Computed properties of Ca3Ga (Fm-3m)

Ca3Ga was built from Sr3Ga (Fm-3m; itself made from Sr3In by substitution) by replacing Sr by Ca.

Structure relaxed by PBEsol in the program VASP. Relaxed separately: the machine-learned potential SevenNet-l3i5, r2SCAN (GPAW) and LDA (GPAW).

Computing times, on virtual CPUs of a shared Intel Xeon server
Method | k-points | One run
PBEsol (VASP) | 9×9×9 | not given
LDA (GPAW) | 9×9×9 | 47 s on 2 CPUs
r2SCAN (GPAW) | 9×9×9 | 3.5 min on 2 CPUs
SevenNet-l3i5 | n/a | under 1 s on 1 CPU
One run is the wall time to compute the 4-atom cell from scratch, at fixed geometry with those k-points, plus any analysis of its bands, orbitals and charges, which differs between methods.

A machine-learned potential finds that this structure, once disturbed, distorts and gains at least 118 meV per atom. The Fermi velocity is from interpolated bands, which at times puts it 10 to 20% too low. The density of states is a broadened average over interpolated bands, and can be 20% or more from the value at the Fermi level itself.

{"space_group": "Fm-3m (No. 225)", "abc_angstrom": [7.755, 7.755, 7.755], "angles": [90, 90, 90], "sites": [["Ga", "4a", 0, 0, 0], ["Ca", "8c", 0.25, 0.25, 0.25], ["Ca", "4b", 0, 0, 0.5]]}

Property | PBEsol | SevenNet-l3i5 | r2SCAN | LDA
Formation energy (eV/atom) | −0.125 | −0.147 | −0.110 | −0.156
Volume per atom (Å³) | 29.15 | 30.01 | 30.37 | 27.53
Bulk modulus (GPa) | n/a | 26 | n/a | n/a
Density of states at E_F (states/eV per atom) | 0.72 | n/a | 0.68 | 0.73
Shear modulus (GPa) | n/a | 3 | n/a | n/a
Debye temperature from elasticity (K) | n/a | 123 | n/a | n/a
Highest phonon at Γ (cm⁻¹) | n/a | 176 | n/a | 195
Mean Fermi velocity (10⁵ m/s) | 3.8 | n/a | 4.0 | 3.6

It has no band gap in PBEsol, and the states at the Fermi level are mainly Ca d. Local-orbital PBEsol in the program CP2K disagrees on the Debye temperature from elasticity, giving 231 K.

At 0 K, PBEsol in the program Quantum ESPRESSO finds no imaginary vibration at the zone centre, though SevenNet-l3i5 finds it unstable, with imaginary vibration in a supercell of 32 atoms (down to 44i cm⁻¹).